Relaxed structures: Al6P4AsSb

One point defect at a time was put into Al6P4AsSb: P vacancy (site 2 of 4); As vacancy; As interstitial. The perfect cell has 48 atoms. Its lattice was held, and the atoms relaxed.

Al6P4AsSb (Pm), relaxed in r2SCAN:
{"group": "Pm", "cell": {"a": 6.892, "b": 3.976, "c": 9.739, "beta": 90.04}, "sites": [["Al", "1a", 0.0227, 0, 0.0089], ["Al", "1a", 0.3341, 0, 0.6687], ["Al", "1a", 0.6567, 0, 0.3294], ["Al", "1b", 0.176, 0.5, 0.3433], ["Al", "1b", 0.4793, 0.5, 0.0064], ["Al", "1b", 0.8326, 0.5, 0.6438], ["As", "1a", 0.0031, 0, 0.2602], ["P", "1a", 0.3368, 0, 0.9166], ["P", "1a", 0.6604, 0, 0.5736], ["P", "1b", 0.1724, 0.5, 0.5869], ["P", "1b", 0.4953, 0.5, 0.2505], ["Sb", "1b", 0.8306, 0.5, 0.912]]}

Al6P4AsSb (Pm), relaxed in PBEsol:
{"group": "Pm", "cell": {"a": 6.877, "b": 3.97, "c": 9.72, "beta": 90.05}, "sites": [["Al", "1a", 0.0231, 0, 0.0089], ["Al", "1a", 0.3343, 0, 0.6689], ["Al", "1a", 0.6561, 0, 0.3291], ["Al", "1b", 0.1764, 0.5, 0.3439], ["Al", "1b", 0.4789, 0.5, 0.0064], ["Al", "1b", 0.8325, 0.5, 0.643], ["As", "1a", 0.003, 0, 0.2607], ["P", "1a", 0.3374, 0, 0.9163], ["P", "1a", 0.66, 0, 0.5734], ["P", "1b", 0.1728, 0.5, 0.5875], ["P", "1b", 0.4952, 0.5, 0.2503], ["Sb", "1b", 0.8304, 0.5, 0.9115]]}

A neutral P vacancy (site 2 of 4) in Al6P4AsSb (Pm), 48-atom cell, spin-polarized, relaxed in r2SCAN:
47
Lattice="-6.8915 7.9521 0.0026 -6.8915 -7.9521 0.0026 6.8878 0 9.7366" pbc="T T T"
Al -6.711 -3.994 0.128
Al -10.474 -1.985 0.057
Al -3.583 -1.992 0.054
Al -13.603 0.018 0.131
Al -6.751 0.037 0.054
Al -10.447 1.988 0.095
Al -3.57 1.988 0.073
Al -6.751 3.939 0.054
P -3.512 -2.005 2.429
P -3.486 1.988 2.446
P -3.512 5.981 2.429
P -3.631 -5.964 2.536
As -6.901 0.016 2.511
As -6.901 3.96 2.511
As -6.895 -3.99 2.579
As -0.004 0.014 2.577
Al -2.406 -4.008 3.194
Al -9.298 0.032 3.196
Al -2.397 -0.031 3.202
Al -2.397 4.007 3.202
Al -5.713 -1.985 3.332
Al -5.693 1.988 3.334
Al -5.713 5.961 3.332
Al -5.914 -5.964 3.727
P -2.282 -3.974 5.574
P -9.173 -0.002 5.576
P -2.359 -0.018 5.574
P -2.359 3.994 5.574
P -5.688 -2.036 5.713
P 1.203 -1.94 5.711
P -5.686 1.988 5.71
Al -1.039 1.988 5.967
Al -1.119 -5.964 6.277
Al -1.138 -1.961 6.282
Al -1.138 5.937 6.282
Al -4.477 -3.974 6.526
Al -4.582 -0.011 6.523
Al 2.414 -0.002 6.524
Al -4.582 3.987 6.523
Sb -1.14 1.988 8.692
Sb -1.154 -5.964 8.889
P 2.331 -3.985 8.934
Sb -1.15 -2.004 8.902
P -4.56 0.009 8.937
P 2.323 0.014 8.919
P 2.323 3.962 8.919
Sb -1.15 5.98 8.902

A neutral P vacancy (site 2 of 4) in Al6P4AsSb (Pm), 48-atom cell, spin-polarized, relaxed in PBEsol:
47
Lattice="-6.8769 7.9396 0.0033 -6.8769 -7.9396 0.0033 6.8723 0 9.7166" pbc="T T T"
Al -10.458 -1.993 0.046
Al -3.581 -1.977 0.043
Al -6.737 0.043 0.046
Al -6.737 3.927 0.046
Al -10.425 1.985 0.104
Al -3.566 1.985 0.067
Al -6.687 -4 0.152
Al -13.564 0.03 0.156
P -3.503 -1.995 2.416
P -3.474 1.985 2.44
P -3.503 5.965 2.416
P -3.633 -5.955 2.534
As -6.885 0.018 2.503
As -6.885 3.952 2.503
As -6.863 -4.007 2.61
As 0.014 0.037 2.607
Al -2.403 -4.002 3.173
Al -9.28 0.032 3.176
Al -2.388 -0.028 3.198
Al -2.388 3.998 3.198
Al -5.699 -1.979 3.328
Al -5.675 1.985 3.331
Al -5.699 5.949 3.328
Al -5.851 -5.955 3.804
P -2.283 -3.968 5.552
P -9.16 -0.001 5.555
P -2.363 -0.018 5.57
P -2.363 3.988 5.57
P -5.68 -2.035 5.705
P 1.196 -1.935 5.702
P -5.673 1.985 5.704
Al -1.042 1.985 5.951
Al -1.121 -5.955 6.252
Al -1.142 -1.962 6.271
Al -1.142 5.932 6.271
Al -4.489 -3.996 6.477
Al -4.58 -0.014 6.518
Al 2.388 0.026 6.473
Al -4.58 3.984 6.518
Sb -1.151 1.985 8.66
Sb -1.152 -5.955 8.866
P 2.33 -3.979 8.92
Sb -1.144 -2.012 8.892
P -4.547 0.009 8.923
P 2.313 0.025 8.873
P 2.313 3.945 8.873
Sb -1.144 5.982 8.892

A neutral As vacancy in Al6P4AsSb (Pm), 48-atom cell, spin-polarized, relaxed in r2SCAN:
47
Lattice="-6.8915 7.9521 0.0026 -6.8915 -7.9521 0.0026 6.8878 0 9.7366" pbc="T T T"
Al -10.46 -1.978 0.006
Al -10.46 1.978 0.006
Al -6.725 -3.979 0.059
Al -3.57 -1.991 0.069
Al -6.724 0 0.069
Al -3.57 1.991 0.069
Al -6.725 3.979 0.059
Al 0.28 0 0.74
P -10.331 -1.98 2.392
P -10.331 1.98 2.392
As -6.889 -4.05 2.507
P -3.537 -2.016 2.453
As -6.863 0 2.523
P -3.537 2.016 2.453
As -6.889 4.05 2.507
Al -5.673 -6.11 3.166
Al -2.38 -3.973 3.223
Al -9.234 0 3.203
Al -2.424 0 3.156
Al -2.38 3.973 3.223
Al -5.673 6.11 3.166
Al -5.716 -2.026 3.364
Al -5.716 2.026 3.364
P -2.333 -4.017 5.616
P 1.151 -1.927 5.573
P -9.235 0 5.602
P -2.385 0 5.555
P 1.151 1.927 5.573
P -2.333 4.017 5.616
P -5.724 -1.996 5.738
P -5.724 1.996 5.738
Al -1.173 -1.974 6.215
Al -1.173 1.974 6.215
Al -1.146 -6.009 6.381
Al -1.146 6.009 6.381
Al -4.611 -4.015 6.457
Al 2.281 0 6.484
Al -4.611 4.015 6.457
Al -4.623 0 6.565
Sb -1.148 -1.992 8.829
Sb -1.148 1.992 8.829
P 2.332 -3.956 8.881
P 2.331 0 8.909
P 2.332 3.956 8.881
P -4.655 0 9.007
Sb -1.081 -6.104 9.062
Sb -1.081 6.104 9.062

A neutral As vacancy in Al6P4AsSb (Pm), 48-atom cell, spin-polarized, relaxed in PBEsol:
47
Lattice="-6.8769 7.9396 0.0033 -6.8769 -7.9396 0.0033 6.8723 0 9.7166" pbc="T T T"
Al -10.448 -1.973 0.007
Al -10.448 1.973 0.007
Al -6.707 -3.972 0.056
Al -3.549 -1.986 0.057
Al -6.702 0 0.064
Al -3.549 1.986 0.057
Al -6.707 3.972 0.056
Al 0.309 0 0.852
P -10.335 -1.972 2.387
P -3.502 -2.011 2.443
P -10.335 1.972 2.387
P -3.502 2.011 2.443
As -6.874 -4.011 2.503
As -6.849 0 2.516
As -6.874 4.011 2.503
Al -5.715 -6.11 3.124
Al -5.715 6.11 3.124
Al -2.376 -3.99 3.217
Al -9.227 0 3.191
Al -2.427 0 3.179
Al -2.376 3.99 3.217
Al -5.688 -2.006 3.365
Al -5.688 2.006 3.365
P 1.146 -1.925 5.539
P 1.146 1.925 5.539
P -2.327 -4.02 5.608
P -9.22 0 5.587
P -2.38 0 5.558
P -2.327 4.02 5.608
P -5.705 -1.991 5.735
P -5.705 1.991 5.735
Al -1.165 -1.979 6.192
Al -1.165 1.979 6.192
Al -1.141 -6.008 6.373
Al -4.604 -4.019 6.437
Al -4.604 4.019 6.437
Al -1.141 6.008 6.373
Al 2.268 0 6.458
Al -4.62 0 6.574
Sb -1.154 -1.989 8.803
Sb -1.154 1.989 8.803
P 2.333 -3.944 8.855
P 2.333 0 8.879
P 2.333 3.944 8.855
P -4.675 0 9.008
Sb -1.054 -6.128 9.06
Sb -1.054 6.128 9.06

A neutral As interstitial in Al6P4AsSb (Pm), 48-atom cell, spin-polarized, relaxed in r2SCAN:
49
Lattice="-6.8915 7.9521 0.0026 -6.8915 -7.9521 0.0026 6.8878 0 9.7366" pbc="T T T"
Al -6.776 -3.975 0.106
Al -10.522 -1.992 0.075
Al -3.669 -1.969 0.059
Al -13.664 -0.026 0.132
Al -6.815 -0.014 0.095
Al -10.538 1.987 0.111
Al -3.652 1.972 0.08
Al -6.818 3.967 0.132
P -3.548 -1.952 2.414
P -3.508 1.992 2.448
P -3.496 5.97 2.443
P -3.524 -5.948 2.494
As -6.912 0.003 2.546
As -6.917 -3.969 2.553
As -0.005 -0.004 2.564
As -6.882 3.987 2.557
Al -2.409 -3.937 3.184
Al -9.29 0.012 3.221
Al -2.4 0.003 3.219
Al -2.41 3.98 3.222
Al -5.736 -5.947 3.374
Al -5.739 -1.988 3.392
Al -5.699 1.969 3.372
Al -5.68 5.981 3.375
P -1.265 -4.232 5.449
As -3.256 -3.222 5.491
P -9.324 0.006 5.597
P -2.327 -0.026 5.594
P -2.413 3.971 5.597
P 1.279 -1.935 5.739
P -5.546 1.865 5.744
P 1.013 1.924 5.736
P -5.954 -1.928 5.773
Al -1.046 -1.959 6.245
Al -1.288 1.977 6.28
Al -1.35 5.982 6.302
Al -7.818 1.642 6.373
Al -4.536 -0.115 6.547
Al 2.265 0.053 6.55
Al -4.627 3.957 6.536
Al -5.136 -4.015 6.687
Sb -1.214 -5.983 8.93
P 2.268 -3.984 8.943
Sb -1.222 -2.017 8.855
P 2.241 0.015 8.938
Sb -1.245 1.984 8.9
Sb -1.245 5.962 8.914
P -4.614 -0.012 8.96
P 2.224 3.965 9.003

A neutral As interstitial in Al6P4AsSb (Pm), 48-atom cell, spin-polarized, relaxed in PBEsol (doubtful):
49
Lattice="-6.8769 7.9396 0.0033 -6.8769 -7.9396 0.0033 6.8723 0 9.7166" pbc="T T T"
Al -6.748 -3.97 0.122
Al -10.499 -1.982 0.083
Al -3.658 -1.97 0.069
Al -13.624 -0.022 0.134
Al -6.79 -0.02 0.111
Al -10.513 1.987 0.114
Al -3.645 1.961 0.095
Al -6.772 3.96 0.122
P -3.519 -1.964 2.421
P -3.486 5.958 2.442
P -3.511 -5.949 2.486
P -3.499 1.983 2.454
As -6.856 3.981 2.54
As -6.898 -3.963 2.564
As -6.883 -0.013 2.559
As -0.001 -0.001 2.563
Al -2.394 -3.956 3.187
Al -9.265 0.006 3.208
Al -2.392 -0.001 3.211
Al -2.408 3.971 3.218
Al -5.711 -5.937 3.378
Al -5.693 -2.003 3.414
Al -5.689 1.969 3.376
Al -5.664 5.969 3.375
P -1.271 -4.204 5.378
As -3.3 -3.162 5.47
P -9.325 0.02 5.578
P -2.324 -0.027 5.58
P -2.426 3.972 5.587
P 1.266 -1.931 5.734
P -5.538 1.862 5.742
P 1.003 1.913 5.732
P -5.956 -1.92 5.78
Al -1.061 -1.966 6.221
Al -1.299 1.982 6.249
Al -7.816 1.658 6.332
Al -1.372 5.985 6.274
Al -4.521 -0.13 6.532
Al 2.251 0.053 6.543
Al -4.64 3.953 6.522
Al -5.149 -4.013 6.686
Sb -1.224 -2.019 8.831
Sb -1.221 -5.966 8.896
P 2.269 -3.977 8.922
P -4.597 -0.008 8.936
P 2.241 0.009 8.924
Sb -1.24 1.981 8.87
Sb -1.243 5.952 8.883
P 2.25 3.957 8.979
